Relaxed structures: Li2CO3

Films of Li2CO3 with (001) faces were cut to different thicknesses. Each has the bulk's composition, and bare surfaces. The in-plane lattice was held at the bulk's, and all atoms relaxed.

The (001) surface of Li2CO3 (C2/c), 5.8 Å film, relaxed in PBE (VASP):
12
Lattice="4.88 -0.0006 0 -2.3017 4.3031 0 0 0 16.9134" pbc="T T F"
O 2.202 1.241 6.809
Li -1.311 4.119 6.788
C 3.472 1.252 7.03
O -0.733 2.353 6.967
O 4.088 0.135 7.344
Li 1.079 2.631 7.476
Li 4.262 0.016 9.438
O 1.253 2.512 9.57
O 1.194 0.295 9.946
C 1.869 1.395 9.883
O 3.139 1.406 10.105
Li -0.529 2.832 10.125

The (001) surface of Li2CO3 (C2/c), 8.7 Å film, relaxed in PBE (VASP):
18
Lattice="4.88 -0.0006 0 -2.3017 4.3031 0 0 0 19.799" pbc="T T F"
O 2.217 1.204 6.799
Li -1.296 4.08 6.79
O -0.713 2.312 6.934
C 3.487 1.218 7.02
O 4.1 0.103 7.359
Li 1.087 2.591 7.482
Li 2.027 4.291 9.397
O 1.348 2.462 9.553
O 1.272 0.243 9.899
C 1.935 1.349 9.899
O 3.194 1.356 10.246
Li -0.394 2.818 10.402
Li 3.43 1.187 12.317
O -0.185 2.671 12.44
C 1.087 2.656 12.779
O 1.731 3.771 12.865
O 1.674 1.53 13
Li -1.315 4.092 13.009

The (001) surface of Li2CO3 (C2/c), 11.5 Å film, relaxed in PBE (VASP):
24
Lattice="4.88 -0.0006 0 -2.3017 4.3031 0 0 0 22.6846" pbc="T T F"
O 2.229 1.238 6.786
Li -1.285 4.116 6.787
O -0.703 2.346 6.929
C 3.497 1.252 7.012
O 4.11 0.138 7.357
Li 1.098 2.623 7.474
Li 4.352 0.013 9.39
O 1.374 2.485 9.54
O 1.302 0.264 9.871
C 1.958 1.372 9.89
O 3.212 1.38 10.262
Li -0.368 2.848 10.414
Li 3.499 1.123 12.271
O -0.081 2.591 12.423
C 1.173 2.599 12.795
O 1.829 3.707 12.813
O 1.757 1.486 13.144
Li -1.221 3.958 13.294
Li 2.033 1.348 15.211
O -0.979 3.833 15.328
C -0.366 2.719 15.672
O 3.834 1.625 15.756
O 0.902 2.733 15.898
Li 2.114 4.159 15.898
